Relaxed structures: SrCu

A uniaxial stress strained SrCu along [0001]. Positive strain is tensile. The atoms and the rest of the lattice relaxed, so that the only stress is the imposed one.

SrCu (R-3m), relaxed in r2SCAN+SOC (our DFT code):
{"group": "R-3m", "cell": {"a": 4.288, "c": 23.467}, "sites": [["Cu", "6c", 0, 0, 0.3331], ["Sr", "6c", 0, 0, 0.0856]]}

SrCu (R-3m), relaxed in HSE06 (our DFT code):
{"group": "R-3m", "cell": {"a": 4.385, "c": 23.275}, "sites": [["Cu", "6c", 0, 0, 0.333], ["Sr", "6c", 0, 0, 0.086]]}

SrCu (R-3m), relaxed in optB88-vdW (CP2K):
{"group": "R-3m", "cell": {"a": 4.338, "c": 22.963}, "sites": [["Cu", "6c", 0, 0, 0.3331], ["Sr", "6c", 0, 0, 0.087]]}

SrCu (R-3m), -1% uniaxial strain along [0001], relaxed in r2SCAN (our DFT code):
{"group": "R-3m", "cell": {"a": 4.294, "c": 23.233}, "sites": [["Cu", "6c", 0, 0, 0.3331], ["Sr", "6c", 0, 0, 0.086]]}

SrCu (R-3m), -1% uniaxial strain along [0001], relaxed in PBEsol (our DFT code):
{"group": "R-3m", "cell": {"a": 4.249, "c": 22.717}, "sites": [["Cu", "6c", 0, 0, 0.3331], ["Sr", "6c", 0, 0, 0.0863]]}

SrCu (R-3m), -1% uniaxial strain along [0001], relaxed in r2SCAN+SOC (our DFT code):
{"group": "R-3m", "cell": {"a": 4.293, "c": 23.232}, "sites": [["Cu", "6c", 0, 0, 0.3331], ["Sr", "6c", 0, 0, 0.086]]}

SrCu (R-3m), -1% uniaxial strain along [0001], relaxed in HSE06 (our DFT code):
{"group": "R-3m", "cell": {"a": 4.39, "c": 23.043}, "sites": [["Cu", "6c", 0, 0, 0.333], ["Sr", "6c", 0, 0, 0.0865]]}

SrCu (R-3m), -2% uniaxial strain along [0001], relaxed in r2SCAN (our DFT code):
{"group": "R-3m", "cell": {"a": 4.301, "c": 22.998}, "sites": [["Cu", "6c", 0, 0, 0.3331], ["Sr", "6c", 0, 0, 0.0863]]}

SrCu (R-3m), -2% uniaxial strain along [0001], relaxed in PBEsol (our DFT code):
{"group": "R-3m", "cell": {"a": 4.256, "c": 22.487}, "sites": [["Cu", "6c", 0, 0, 0.3331], ["Sr", "6c", 0, 0, 0.0867]]}

SrCu (R-3m), -2% uniaxial strain along [0001], relaxed in r2SCAN+SOC (our DFT code):
{"group": "R-3m", "cell": {"a": 4.3, "c": 22.998}, "sites": [["Cu", "6c", 0, 0, 0.3331], ["Sr", "6c", 0, 0, 0.0863]]}

SrCu (R-3m), -2% uniaxial strain along [0001], relaxed in HSE06 (our DFT code):
{"group": "R-3m", "cell": {"a": 4.396, "c": 22.81}, "sites": [["Cu", "6c", 0, 0, 0.333], ["Sr", "6c", 0, 0, 0.0869]]}

SrCu (R-3m), -3% uniaxial strain along [0001], relaxed in r2SCAN (our DFT code):
{"group": "R-3m", "cell": {"a": 4.308, "c": 22.763}, "sites": [["Cu", "6c", 0, 0, 0.333], ["Sr", "6c", 0, 0, 0.0866]]}

SrCu (R-3m), -3% uniaxial strain along [0001], relaxed in PBEsol (our DFT code):
{"group": "R-3m", "cell": {"a": 4.265, "c": 22.258}, "sites": [["Cu", "6c", 0, 0, 0.3331], ["Sr", "6c", 0, 0, 0.0869]]}

SrCu (R-3m), -3% uniaxial strain along [0001], relaxed in r2SCAN+SOC (our DFT code):
{"group": "R-3m", "cell": {"a": 4.307, "c": 22.763}, "sites": [["Cu", "6c", 0, 0, 0.333], ["Sr", "6c", 0, 0, 0.0866]]}

SrCu (R-3m), -3% uniaxial strain along [0001], relaxed in HSE06 (our DFT code):
{"group": "R-3m", "cell": {"a": 4.402, "c": 22.577}, "sites": [["Cu", "6c", 0, 0, 0.333], ["Sr", "6c", 0, 0, 0.0873]]}

SrCu (R-3m), -3% uniaxial strain along [0001], relaxed in optB88-vdW (CP2K):
{"group": "R-3m", "cell": {"a": 4.364, "c": 22.274}, "sites": [["Cu", "6c", 0, 0, 0.333], ["Sr", "6c", 0, 0, 0.0877]]}

SrCu (R-3m), -3% uniaxial strain along [0001], other dimensions held, relaxed in r2SCAN (our DFT code):
{"group": "R-3m", "cell": {"a": 4.288, "c": 22.763}, "sites": [["Cu", "6c", 0, 0, 0.333], ["Sr", "6c", 0, 0, 0.0869]]}

SrCu (R-3m), -3% uniaxial strain along [0001], other dimensions held, relaxed in PBEsol (our DFT code):
{"group": "R-3m", "cell": {"a": 4.243, "c": 22.258}, "sites": [["Cu", "6c", 0, 0, 0.3331], ["Sr", "6c", 0, 0, 0.0873]]}

SrCu (R-3m), -3% uniaxial strain along [0001], other dimensions held, relaxed in r2SCAN+SOC (our DFT code):
{"group": "R-3m", "cell": {"a": 4.288, "c": 22.763}, "sites": [["Cu", "6c", 0, 0, 0.333], ["Sr", "6c", 0, 0, 0.0869]]}

SrCu (R-3m), -3% uniaxial strain along [0001], other dimensions held, relaxed in HSE06 (our DFT code):
{"group": "R-3m", "cell": {"a": 4.385, "c": 22.577}, "sites": [["Cu", "6c", 0, 0, 0.333], ["Sr", "6c", 0, 0, 0.0874]]}
